Relaxed structures: LaY4As5

Films of LaY4As5 were cut with (100) or (110) faces. Each has the bulk's composition, and bare surfaces. Indices refer to the conventional cell of the ordered crystal (C2/m). On the cubic axes of the simpler crystal in which Y and La aren't told apart, (100) is of the type {211} and (110) is of the type {321}. The in-plane lattice was held at the bulk's, and all atoms relaxed.

LaY4As5 (C2/m), relaxed in PBEsol (GPAW):
{"group": "C2/m", "cell": {"a": 13.648, "b": 4.117, "c": 10.088, "beta": 119.48}, "sites": [["As", "2c", 0, 0, 0.5], ["As", "4i", 0.1054, 0.5, 0.8958], ["As", "4i", 0.2029, 0, 0.3078], ["La", "2a", 0, 0, 0], ["Y", "4i", 0.0979, 0.5, 0.3997], ["Y", "4i", 0.2009, 0, 0.7955]]}

The (100) surface of LaY4As5 (C2/m), 11.9 Å film, relaxed in r2SCAN (VASP):
20
Lattice="10.226 0 0 0 4.1728 0 0 0 23.7654" pbc="T T F"
As 5.734 2.086 6.506
Y 9.968 2.086 6.823
As 1.384 0 7.42
Y 6.833 0 7.922
La 3.551 2.086 8.476
As 8.572 2.086 9.107
As 5.114 0 10.102
Y 0.023 0 10.173
As 1.758 2.086 11.218
Y 6.8 2.086 11.403
Y 3.414 0 12.363
As 8.456 0 12.548
Y 10.191 2.086 13.592
As 5.1 2.086 13.663
As 1.642 0 14.658
La 6.663 0 15.289
Y 3.38 2.086 15.843
As 8.83 2.086 16.346
Y 0.246 0 16.942
As 4.479 0 17.259

The (100) surface of LaY4As5 (C2/m), 11.9 Å film, relaxed in PBEsol (GPAW):
20
Lattice="10.0877 0 0 0 4.1166 0 0 0 23.7654" pbc="T T F"
As 5.685 2.058 6.528
Y 9.805 2.058 6.873
As 1.378 0 7.489
Y 6.791 0 7.984
La 3.477 2.058 8.565
As 8.439 2.058 9.165
As 5.064 0 10.117
Y 0.015 0 10.196
As 1.738 2.058 11.209
Y 6.707 2.058 11.422
Y 3.369 0 12.343
As 8.338 0 12.557
As 5.012 2.058 13.649
Y 10.06 2.058 13.57
As 1.637 0 14.601
La 6.599 0 15.2
Y 3.285 2.058 15.782
As 8.698 2.058 16.276
Y 0.27 0 16.893
As 4.391 0 17.237

The (110) surface of LaY4As5 (C2/m), 7.8 Å film, relaxed in r2SCAN (VASP):
20
Lattice="7.2263 0 0 -2.4076 9.0194 0 0 0 20.0214" pbc="T T F"
As 1.414 0.903 6.475
Y 3.611 5.626 6.842
As 4.786 3.332 7.257
Y -0.095 7.685 7.658
La 6.091 0.769 7.855
As 1.228 5.204 8.011
Y 2.403 2.475 8.615
As 4.762 7.063 8.888
Y -1.178 4.482 9.57
As 1.207 9.012 9.718
As -0.004 1.939 10.304
Y 2.38 6.469 10.451
As 3.668 3.888 11.133
Y -1.201 8.476 11.407
As -0.025 5.747 12.01
La 4.746 1.162 12.166
Y 1.298 3.266 12.363
As 3.643 7.619 12.765
Y 4.818 5.325 13.18
As 2.196 1.029 13.546

The (110) surface of LaY4As5 (C2/m), 7.8 Å film, relaxed in PBEsol (GPAW):
20
Lattice="7.1278 0.0001 0 -2.3746 8.8976 0 0 0 20.0214" pbc="T T F"
As 1.4 0.912 6.524
Y 3.574 5.608 6.875
As 4.727 3.308 7.27
Y -0.075 7.571 7.674
La 5.98 0.747 7.88
As 1.216 5.118 8.036
Y 2.38 2.461 8.659
As 4.713 6.988 8.932
Y -1.159 4.426 9.579
As 3.571 0.002 9.725
As -0.01 1.904 10.297
Y 2.346 6.377 10.442
As 3.601 3.815 11.09
Y -1.193 8.342 11.362
As -0.03 5.685 11.986
La 4.709 1.159 12.141
Y 1.262 3.232 12.348
As 3.587 7.495 12.751
Y 4.74 5.195 13.147
As 2.162 0.993 13.497
